Relaxed structures from a DFT study of Cl on As's site in GaAs (F-43m); neutral, Cl relaxed off the site

They can include metastable forms, forms that only their symmetry keeps from distorting, and reference structures, such as a clean host or a free molecule. Many lattices were held, and may come from another functional.

A supercell with the defect (31 As, 1 Cl and 32 Ga atoms), relaxed in r2SCAN:
64
Lattice="0 11.3437 0 -11.3437 0 0 0 0 11.3437" pbc="T T T"
Ga -5.76 5.583 0.038
Ga -2.749 8.594 0.038
As -7.31 4.034 1.263
As -1.2 10.143 1.263
As -4.255 1.417 1.413
As -1.404 4.238 1.414
As -9.927 7.088 1.413
As -4.255 7.089 1.381
As -7.106 9.939 1.414
Cl -9.929 1.415 2.364
Ga -5.745 2.857 2.746
Ga -8.487 5.599 2.746
Ga -0.023 8.578 2.746
Ga -2.765 11.32 2.746
Ga -2.851 5.685 2.825
Ga -5.659 8.492 2.825
Ga -0.196 3.029 3.163
Ga -8.314 11.147 3.163
As -4.302 4.247 4.199
As -7.096 7.041 4.199
As -1.414 7.136 4.199
As -4.208 9.93 4.199
As -7.003 1.444 4.336
As -1.507 1.389 4.337
As -9.899 4.34 4.336
As -9.954 9.836 4.337
Ga -5.675 5.669 5.649
Ga -2.835 8.508 5.649
Ga -11.338 0.006 5.71
Ga -8.516 2.828 5.71
Ga -2.93 2.851 5.679
Ga -0.017 5.763 5.678
Ga -8.493 8.414 5.679
Ga -5.58 11.326 5.678
As -1.482 4.315 7.014
As -7.028 9.862 7.014
As -9.927 1.417 7.116
As -4.255 1.417 7.137
As -7.081 4.262 7.095
As -9.927 7.088 7.137
As -4.255 7.088 7.071
As -1.428 9.915 7.096
Ga -0.079 2.913 8.419
Ga -8.431 11.265 8.419
Ga -5.677 2.847 8.525
Ga -8.496 5.666 8.525
Ga -2.856 5.69 8.517
Ga -5.654 8.488 8.517
Ga -0.013 8.512 8.526
Ga -2.832 11.33 8.526
As -7.083 1.366 9.864
As -1.426 1.468 9.865
As -9.977 4.261 9.865
As -4.262 4.262 9.943
As -7.082 7.081 9.943
As -1.428 7.096 9.943
As -9.876 9.917 9.865
As -4.247 9.915 9.943
Ga -10.87 0.474 11.07
Ga -8.982 2.362 11.07
Ga -5.668 0.013 11.333
Ga -2.842 2.821 11.333
Ga -11.331 5.675 11.333
Ga -8.523 8.502 11.333

A supercell with the defect (107 As, 1 Cl and 108 Ga atoms), relaxed in r2SCAN:
216
Lattice="0 17.0155 0 -17.0155 0 0 0 0 17.0155" pbc="T T T"
Ga -5.663 0.005 -0.001
Ga -8.517 2.831 -0.001
Ga -11.472 5.544 0.035
Ga -5.673 5.67 0.004
Ga -14.184 8.499 -0.001
Ga -8.535 8.48 0.012
Ga -2.834 8.51 0.004
Ga -11.345 11.342 0.004
Ga -17.011 11.353 -0.001
Ga -5.644 11.371 0.012
Ga -8.506 14.182 0.004
Ga -2.707 14.308 0.035
As -13.003 4.013 1.288
As -1.177 15.839 1.288
As -9.937 1.418 1.421
As -4.243 1.417 1.421
As -1.392 4.228 1.423
As -7.096 4.251 1.417
As -9.988 7.028 1.398
As -15.597 7.078 1.421
As -4.249 7.084 1.423
As -12.764 9.919 1.417
As -7.09 9.926 1.409
As -1.416 9.932 1.417
As -15.598 12.773 1.421
As -9.931 12.767 1.423
As -4.192 12.823 1.398
As -12.788 15.623 1.423
As -7.084 15.6 1.417
Cl -15.598 1.418 2.38
Ga -8.509 0 2.83
Ga -5.671 2.836 2.83
Ga -11.417 2.852 2.768
Ga -14.164 5.599 2.768
Ga -8.531 5.666 2.827
Ga -2.83 5.666 2.843
Ga -11.35 8.484 2.827
Ga -5.674 8.511 2.834
Ga 0 8.507 2.83
Ga -14.179 11.345 2.83
Ga -8.505 11.341 2.834
Ga -2.83 11.367 2.827
Ga -11.349 14.185 2.843
Ga -5.648 14.186 2.827
Ga -0.016 14.253 2.768
Ga -2.762 17 2.768
Ga -0.19 3.027 3.183
Ga -13.989 16.825 3.183
As -7.09 1.418 4.245
As -9.965 4.236 4.22
As -12.779 7.051 4.22
As -7.104 7.089 4.241
As -15.598 9.926 4.245
As -9.927 9.912 4.241
As -4.253 9.94 4.241
As -7.076 12.762 4.241
As -1.401 12.8 4.22
As -4.215 15.615 4.22
As -4.263 4.257 4.26
As -1.421 7.099 4.26
As -12.759 12.752 4.26
As -9.917 15.594 4.26
As -12.674 1.441 4.363
As -1.506 1.395 4.363
As -15.575 4.342 4.363
As -15.621 15.509 4.363
Ga -5.653 0 5.646
Ga -8.526 2.836 5.646
Ga -14.18 8.49 5.646
Ga 0 11.362 5.646
Ga -17.014 0.002 5.726
Ga -14.181 2.834 5.726
Ga -2.9 2.853 5.742
Ga -11.347 5.668 5.655
Ga -5.686 5.682 5.665
Ga -0.016 5.736 5.742
Ga -8.51 8.506 5.667
Ga -2.846 8.522 5.665
Ga -11.333 11.33 5.665
Ga -5.67 11.346 5.667
Ga -14.163 14.115 5.742
Ga -8.494 14.169 5.665
Ga -2.832 14.183 5.655
Ga -11.279 16.999 5.742
As -15.598 1.418 7.128
As -9.888 1.425 7.127
As -4.292 1.41 7.127
As -12.75 4.265 7.108
As -7.111 4.256 7.071
As -1.435 4.271 7.114
As -15.59 7.127 7.127
As -9.931 7.085 7.08
As -4.265 7.101 7.082
As -12.759 9.905 7.071
As -7.09 9.926 7.084
As -1.421 9.947 7.071
As -15.605 12.724 7.127
As -9.915 12.751 7.082
As -4.249 12.767 7.08
As -12.745 15.581 7.114
As -7.069 15.595 7.071
As -1.43 15.586 7.108
Ga -11.334 2.841 8.522
Ga -5.711 2.844 8.512
Ga -0.013 2.849 8.525
Ga -14.175 5.681 8.522
Ga -8.513 5.674 8.503
Ga -2.856 5.692 8.517
Ga -11.342 8.502 8.503
Ga -5.677 8.513 8.509
Ga -0.008 8.547 8.512
Ga -14.171 11.305 8.512
Ga -8.503 11.339 8.509
Ga -2.837 11.35 8.503
Ga -11.323 14.159 8.517
Ga -5.666 14.178 8.503
Ga -0.005 14.171 8.522
Ga -14.167 17.003 8.525
Ga -8.469 17.007 8.512
Ga -2.845 17.011 8.522
As -12.754 1.418 9.929
As -7.09 1.418 9.947
As -1.426 1.418 9.929
As -15.598 4.262 9.929
As -9.919 4.259 9.937
As -4.287 4.267 9.914
As -12.757 7.097 9.937
As -7.097 7.092 9.924
As -1.431 7.123 9.914
As -15.598 9.926 9.947
As -9.924 9.918 9.924
As -4.256 9.933 9.924
As -12.749 12.728 9.914
As -7.083 12.759 9.924
As -1.423 12.754 9.937
As -15.598 15.589 9.929
As -9.893 15.585 9.914
As -4.261 15.593 9.937
Ga -17.009 0.006 11.346
Ga -14.186 2.83 11.346
Ga -2.868 2.842 11.315
Ga -11.341 5.674 11.35
Ga -0.006 5.705 11.315
Ga -8.51 8.505 11.349
Ga -5.669 11.347 11.349
Ga -14.173 14.147 11.315
Ga -2.838 14.178 11.35
Ga -11.311 17.009 11.315
Ga -5.672 0 11.357
Ga -8.507 2.836 11.357
Ga -5.687 5.679 11.354
Ga -14.179 8.508 11.357
Ga -2.843 8.523 11.354
Ga -11.336 11.328 11.354
Ga 0 11.343 11.357
Ga -8.492 14.172 11.354
As -1.463 4.298 12.687
As -12.717 15.553 12.687
As -15.598 1.418 12.767
As -9.922 1.41 12.76
As -4.258 1.426 12.76
As -12.764 4.252 12.755
As -7.097 4.258 12.779
As -15.606 7.094 12.76
As -9.927 7.089 12.773
As -4.266 7.102 12.766
As -12.758 9.918 12.779
As -7.09 9.926 12.764
As -1.422 9.933 12.779
As -9.913 12.749 12.766
As -15.59 12.758 12.76
As -4.253 12.763 12.773
As -7.083 15.593 12.779
As -1.416 15.6 12.755
Ga -0.065 2.901 14.094
Ga -14.115 16.951 14.094
Ga -2.837 0.001 14.168
Ga -11.342 2.836 14.168
Ga -5.671 2.839 14.188
Ga -14.18 5.673 14.168
Ga -8.523 5.669 14.201
Ga -2.845 5.681 14.172
Ga -11.346 8.493 14.201
Ga -5.679 8.515 14.191
Ga -0.002 8.507 14.188
Ga -14.177 11.345 14.188
Ga -8.5 11.336 14.191
Ga -2.833 11.359 14.201
Ga -11.335 14.171 14.172
Ga -5.657 14.182 14.201
Ga 0.001 14.178 14.168
Ga -8.509 17.013 14.188
As -12.751 1.371 15.532
As -1.429 1.465 15.532
As -15.645 4.264 15.532
As -15.55 15.587 15.532
As -7.09 1.418 15.602
As -9.95 4.244 15.61
As -4.247 4.259 15.604
As -12.772 7.065 15.61
As -7.095 7.089 15.608
As -1.424 7.083 15.604
As -15.598 9.926 15.602
As -9.927 9.92 15.608
As -4.253 9.931 15.608
As -12.756 12.769 15.604
As -7.085 12.763 15.608
As -1.408 12.786 15.61
As -9.933 15.592 15.604
As -4.23 15.607 15.61
Ga -16.544 0.471 16.747
Ga -14.65 2.365 16.747
Ga -11.347 0.015 17.007
Ga -2.833 2.821 17.007
Ga -17 5.669 17.007
Ga -14.195 14.183 17.007

A supercell with the defect (31 As, 1 Cl and 32 Ga atoms), relaxed in HSE06 with r2SCAN's correction to the forces for the k-mesh:
64
Lattice="0 11.3332 0 -11.3332 0 0 0 0 11.3332" pbc="T T T"
Ga -5.667 0.018 0.006
Ga -2.845 2.825 0.006
Ga -11.327 5.677 0.006
Ga -8.519 8.499 0.006
Ga -5.759 5.585 0.052
Ga -2.752 8.591 0.053
As -7.305 4.038 1.273
As -1.205 10.139 1.275
As -4.255 1.422 1.428
As -1.409 4.243 1.428
As -9.922 7.089 1.428
As -4.256 7.088 1.392
As -7.102 9.935 1.428
Cl -9.925 1.419 2.372
Ga -5.744 2.862 2.758
Ga -8.482 5.599 2.758
Ga -2.855 5.687 2.837
Ga -5.658 8.489 2.837
Ga -0.03 8.576 2.759
Ga -2.768 11.314 2.759
Ga -0.199 3.03 3.172
Ga -8.313 11.145 3.172
As -4.303 4.25 4.209
As -7.095 7.041 4.209
As -1.418 7.136 4.209
As -4.209 9.927 4.209
As -1.509 1.394 4.346
As -7.003 1.451 4.345
As -9.893 4.342 4.345
As -9.95 9.835 4.346
Ga 0.001 0.012 5.72
Ga -8.513 2.831 5.72
Ga -2.93 2.854 5.687
Ga -5.675 5.67 5.659
Ga -0.022 5.762 5.686
Ga -8.491 8.414 5.687
Ga -2.838 8.507 5.66
Ga -5.582 11.322 5.687
As -1.484 4.317 7.021
As -7.027 9.86 7.021
As -9.922 1.422 7.125
As -4.255 1.422 7.142
As -7.079 4.265 7.103
As -9.922 7.088 7.142
As -4.256 7.089 7.079
As -1.431 9.913 7.103
Ga -0.083 2.916 8.427
Ga -8.429 11.261 8.427
Ga -5.676 2.851 8.531
Ga -8.493 5.668 8.531
Ga -2.857 5.69 8.523
Ga -5.654 8.487 8.524
Ga -0.018 8.508 8.531
Ga -2.835 11.326 8.531
As -7.078 1.37 9.869
As -1.432 1.475 9.869
As -9.974 4.266 9.869
As -4.262 4.265 9.948
As -7.079 7.082 9.948
As -1.431 7.096 9.948
As -9.87 9.912 9.869
As -4.248 9.913 9.948
Ga -10.864 0.48 11.062
Ga -8.977 2.367 11.063

A supercell with the defect (31 As, 1 Cl and 32 Ga atoms), relaxed in PBEsol with r2SCAN's correction to the forces for the k-mesh:
64
Lattice="0 11.3667 0 -11.3667 0 0 0 0 11.3667" pbc="T T T"
Ga -5.677 0.014 0.006
Ga -2.849 2.827 0.006
Ga -11.352 5.69 0.006
Ga -8.54 8.518 0.006
Ga -5.773 5.594 0.052
Ga -2.753 8.614 0.052
As -7.335 4.031 1.254
As -1.189 10.178 1.254
As -4.262 1.421 1.435
As -1.407 4.249 1.429
As -9.945 7.105 1.435
As -4.262 7.105 1.392
As -7.117 9.96 1.429
Cl -9.945 1.421 2.369
Ga -5.763 2.87 2.756
Ga -8.497 5.604 2.756
Ga -2.856 5.696 2.843
Ga -5.67 8.511 2.843
Ga -0.029 8.604 2.756
Ga -2.763 11.338 2.756
Ga -0.197 3.038 3.189
Ga -8.329 11.17 3.189
As -4.314 4.257 4.215
As -7.11 7.053 4.215
As -1.414 7.156 4.215
As -4.211 9.952 4.215
As -1.511 1.383 4.359
As -7.013 1.459 4.359
As -9.908 4.353 4.359
As -9.983 9.856 4.359
Ga -11.357 0.01 5.742
Ga -8.535 2.831 5.742
Ga -2.939 2.855 5.699
Ga -5.685 5.681 5.674
Ga -0.014 5.78 5.699
Ga -8.511 8.428 5.699
Ga -2.84 8.526 5.674
Ga -5.587 11.352 5.699
As -1.483 4.325 7.034
As -7.042 9.884 7.034
As -7.094 4.273 7.124
As -4.262 7.105 7.098
As -1.431 9.936 7.124
As -9.945 1.421 7.158
As -4.262 1.421 7.169
As -9.945 7.105 7.169
Ga -0.081 2.921 8.456
Ga -2.859 5.7 8.545
Ga -5.667 8.508 8.545
Ga -8.445 11.286 8.456
Ga -5.69 2.856 8.561
Ga -8.511 5.677 8.561
Ga -0.015 8.531 8.561
Ga -2.836 11.352 8.561
As -7.098 1.373 9.906
As -1.427 1.469 9.906
As -9.993 4.269 9.906
As -9.898 9.94 9.906
As -4.267 4.274 9.978
As -7.093 7.1 9.978
As -1.431 7.11 9.978
As -4.257 9.935 9.978
Ga -10.889 0.478 11.129
Ga -9.004 2.363 11.129
